Computed properties of Y3Al5N8 (Cmm2)

This crystal was derived from Y3Sc5N8 (Cmm2; itself made from ScN by substitution) by replacing Sc by Al.

How was it computed?
VASP relaxed the cell in LDA, with PBE PAW potentials (N, Al, Y_sv), a 520 eV cutoff, Gaussian smearing of 0.02 eV. That geometry also served for TPSS (Quantum ESPRESSO). A copy was also relaxed with the machine-learned potential PET-MAD-S 1.6+D3(BJ).

Computing times, on virtual CPUs of a shared server
Method | k-points | One run
LDA (VASP) | 5×5×4 | not given
TPSS (Quantum ESPRESSO) | 5×5×4 | 4.1 min on 8 CPUs
PET-MAD-S 1.6+D3(BJ) | n/a | 1 s on 1 CPU
One run is the wall time to compute the 16-atom cell from scratch, at fixed geometry with those k-points, plus any analysis of its bands, orbitals and charges, which differs between methods.

A machine-learned potential finds that this structure, once disturbed, distorts and gains at least 12 meV per atom.

What does the calculation predict?
Method | Band gap (eV) | Formation energy (eV/atom) | Volume per atom (Å³) | Harmonic-mean electron mass (m_e)
LDA | 1.03 | −1.555 | 10.52 | 0.412
PET-MAD-S 1.6+D3(BJ) | n/a | −1.498 | 10.69 | n/a
TPSS | 1.17 | n/a | n/a | 0.410

In LDA the gap is indirect; the valence edge is mainly N p; the conduction edge is mainly Y d.

What is known of its stability?
At 0 K, PET-MAD-S 1.6+D3(BJ) finds it unstable, with imaginary vibration at the zone centre (down to 149i cm⁻¹).

Where are the atoms?
data_Y3Al5N8
_symmetry_space_group_name_H-M 'Cmm2'
_symmetry_Int_Tables_number 35
_cell_length_a 6.092
_cell_length_b 8.98
_cell_length_c 6.151
_cell_angle_alpha 90
_cell_angle_beta 90
_cell_angle_gamma 90
loop_
_atom_site_label
_atom_site_fract_x
_atom_site_fract_y
_atom_site_fract_z
N1 0.2332 0 0.5175
N2 0 0.2624 0.7159
N3 0.2395 0 0.9783
N4 0 0.2354 0.2786
Al1 0.25 0.25 0.5033
Al2 0 0 0.7438
Al3 0 0.5 0.7441
Al4 0 0 0.2808
Y1 0.25 0.25 0.9893
Y2 0 0.5 0.2655